Relaxed structures: La2PdIrIn4

In La2PdIrIn4, every In atom was replaced by Mg, Al or Ga. Each began in the structure of La2PdIrIn4, and the atoms and the lattice relaxed within its symmetry.

La2PdIrIn4 (Amm2), relaxed in BEEF-vdW (VASP):
{"group": "Amm2", "cell": {"a": 8.026, "b": 4.584, "c": 10.632}, "sites": [["In", "4c", 0.1968, 0, 0.6447], ["In", "4c", 0.2993, 0, 0.3565], ["Ir", "2a", 0, 0, 0.2124], ["La", "2a", 0, 0, 0.9315], ["La", "2b", 0.5, 0, 0.0689], ["Pd", "2b", 0.5, 0, 0.7848]]}

La2PdIrIn4 (Amm2), relaxed in HSE12+SOC (our DFT code):
{"group": "Amm2", "cell": {"a": 7.808, "b": 4.566, "c": 10.521}, "sites": [["In", "4c", 0.1958, 0, 0.6463], ["In", "4c", 0.2996, 0, 0.3546], ["Ir", "2a", 0, 0, 0.2105], ["La", "2a", 0, 0, 0.9309], ["La", "2b", 0.5, 0, 0.0693], ["Pd", "2b", 0.5, 0, 0.7876]]}

La2PdIrMg4 (Amm2), relaxed in PBEsol (our DFT code):
{"group": "Amm2", "cell": {"a": 8.383, "b": 4.191, "c": 10.321}, "sites": [["Ir", "2a", 0, 0, 0.228], ["La", "2a", 0, 0, 0.9347], ["La", "2b", 0.5, 0, 0.0616], ["Mg", "4c", 0.1922, 0, 0.654], ["Mg", "4c", 0.3011, 0, 0.3461], ["Pd", "2b", 0.5, 0, 0.7754]]}

La2PdIrMg4 (Amm2), relaxed in BEEF-vdW (VASP):
{"group": "Amm2", "cell": {"a": 8.446, "b": 4.276, "c": 10.547}, "sites": [["Ir", "2a", 0, 0, 0.2275], ["La", "2a", 0, 0, 0.9348], ["La", "2b", 0.5, 0, 0.0611], ["Mg", "4c", 0.1917, 0, 0.6537], ["Mg", "4c", 0.3004, 0, 0.3468], ["Pd", "2b", 0.5, 0, 0.7756]]}

La2PdIrMg4 (Amm2), relaxed in HSE12+SOC (our DFT code):
{"group": "Amm2", "cell": {"a": 8.409, "b": 4.246, "c": 10.475}, "sites": [["Ir", "2a", 0, 0, 0.2278], ["La", "2a", 0, 0, 0.9336], ["La", "2b", 0.5, 0, 0.0611], ["Mg", "4c", 0.1899, 0, 0.6564], ["Mg", "4c", 0.3003, 0, 0.3436], ["Pd", "2b", 0.5, 0, 0.7775]]}

La2PdIrAl4 (Amm2), relaxed in PBEsol (our DFT code):
{"group": "Amm2", "cell": {"a": 7.148, "b": 4.234, "c": 10.799}, "sites": [["Al", "4c", 0.1909, 0, 0.6644], ["Al", "4c", 0.3052, 0, 0.337], ["Ir", "2a", 0, 0, 0.2142], ["La", "2a", 0, 0, 0.9412], ["La", "2b", 0.5, 0, 0.0591], ["Pd", "2b", 0.5, 0, 0.7825]]}

La2PdIrAl4 (Amm2), relaxed in BEEF-vdW (VASP):
{"group": "Amm2", "cell": {"a": 7.232, "b": 4.26, "c": 11.073}, "sites": [["Al", "4c", 0.189, 0, 0.6654], ["Al", "4c", 0.3051, 0, 0.3359], ["Ir", "2a", 0, 0, 0.2166], ["La", "2a", 0, 0, 0.9423], ["La", "2b", 0.5, 0, 0.0578], ["Pd", "2b", 0.5, 0, 0.7805]]}

La2PdIrAl4 (Amm2), relaxed in HSE12+SOC (our DFT code):
{"group": "Amm2", "cell": {"a": 7.12, "b": 4.197, "c": 11.307}, "sites": [["Al", "4c", 0.1879, 0, 0.6701], ["Al", "4c", 0.3047, 0, 0.3307], ["Ir", "2a", 0, 0, 0.2171], ["La", "2a", 0, 0, 0.9432], ["La", "2b", 0.5, 0, 0.057], ["Pd", "2b", 0.5, 0, 0.781]]}

La2PdIrGa4 (Amm2), relaxed in PBEsol (our DFT code):
{"group": "Amm2", "cell": {"a": 6.861, "b": 4.345, "c": 10.542}, "sites": [["Ga", "4c", 0.1924, 0, 0.6464], ["Ga", "4c", 0.3062, 0, 0.3544], ["Ir", "2a", 0, 0, 0.2065], ["La", "2a", 0, 0, 0.9271], ["La", "2b", 0.5, 0, 0.0738], ["Pd", "2b", 0.5, 0, 0.791]]}

La2PdIrGa4 (Amm2), relaxed in BEEF-vdW (VASP) (doubtful: it relaxed to a cell whose proportions differ from the given one's by over 8%):
{"group": "Amm2", "cell": {"a": 6.966, "b": 4.522, "c": 10.493}, "sites": [["Ga", "4c", 0.1908, 0, 0.6379], ["Ga", "4c", 0.3058, 0, 0.3624], ["Ir", "2a", 0, 0, 0.1994], ["La", "2a", 0, 0, 0.9182], ["La", "2b", 0.5, 0, 0.0838], ["Pd", "2b", 0.5, 0, 0.7979]]}

La2PdIrGa4 (Amm2), relaxed in HSE06 (our DFT code):
{"group": "Amm2", "cell": {"a": 6.969, "b": 4.269, "c": 11.07}, "sites": [["Ga", "4c", 0.1902, 0, 0.6558], ["Ga", "4c", 0.3058, 0, 0.3449], ["Ir", "2a", 0, 0, 0.2143], ["La", "2a", 0, 0, 0.9347], ["La", "2b", 0.5, 0, 0.0655], ["Pd", "2b", 0.5, 0, 0.7841]]}

La2PdIrGa4 (Amm2), relaxed in HSE12+SOC (our DFT code):
{"group": "Amm2", "cell": {"a": 6.959, "b": 4.26, "c": 11.1}, "sites": [["Ga", "4c", 0.1899, 0, 0.6567], ["Ga", "4c", 0.3058, 0, 0.3439], ["Ir", "2a", 0, 0, 0.2147], ["La", "2a", 0, 0, 0.935], ["La", "2b", 0.5, 0, 0.0651], ["Pd", "2b", 0.5, 0, 0.7839]]}

La2PdIrMg4 (Amm2), held on the lattice of La2PdIrIn4, relaxed in r2SCAN (our DFT code):
{"group": "Amm2", "cell": {"a": 7.833, "b": 4.558, "c": 10.57}, "sites": [["Ir", "2a", 0, 0, 0.2056], ["La", "2a", 0, 0, 0.9479], ["La", "2b", 0.5, 0, 0.0588], ["Mg", "4c", 0.191, 0, 0.6602], ["Mg", "4c", 0.3014, 0, 0.341], ["Pd", "2b", 0.5, 0, 0.7854]]}

La2PdIrMg4 (Amm2), held on the lattice of La2PdIrIn4, relaxed in PBEsol (our DFT code):
{"group": "Amm2", "cell": {"a": 7.774, "b": 4.515, "c": 10.399}, "sites": [["Ir", "2a", 0, 0, 0.2083], ["La", "2a", 0, 0, 0.9435], ["La", "2b", 0.5, 0, 0.0611], ["Mg", "4c", 0.192, 0, 0.6565], ["Mg", "4c", 0.3017, 0, 0.3446], ["Pd", "2b", 0.5, 0, 0.7848]]}

La2PdIrMg4 (Amm2), held on the lattice of La2PdIrIn4, relaxed in BEEF-vdW (VASP):
{"group": "Amm2", "cell": {"a": 8.028, "b": 4.584, "c": 10.631}, "sites": [["Ir", "2a", 0, 0, 0.2138], ["La", "2a", 0, 0, 0.9432], ["La", "2b", 0.5, 0, 0.0599], ["Mg", "4c", 0.1906, 0, 0.6562], ["Mg", "4c", 0.3014, 0, 0.3452], ["Pd", "2b", 0.5, 0, 0.7802]]}

La2PdIrMg4 (Amm2), held on the lattice of La2PdIrIn4, relaxed in HSE12+SOC (our DFT code):
{"group": "Amm2", "cell": {"a": 7.811, "b": 4.565, "c": 10.519}, "sites": [["Ir", "2a", 0, 0, 0.2072], ["La", "2a", 0, 0, 0.946], ["La", "2b", 0.5, 0, 0.0603], ["Mg", "4c", 0.1907, 0, 0.6587], ["Mg", "4c", 0.301, 0, 0.3422], ["Pd", "2b", 0.5, 0, 0.7848]]}
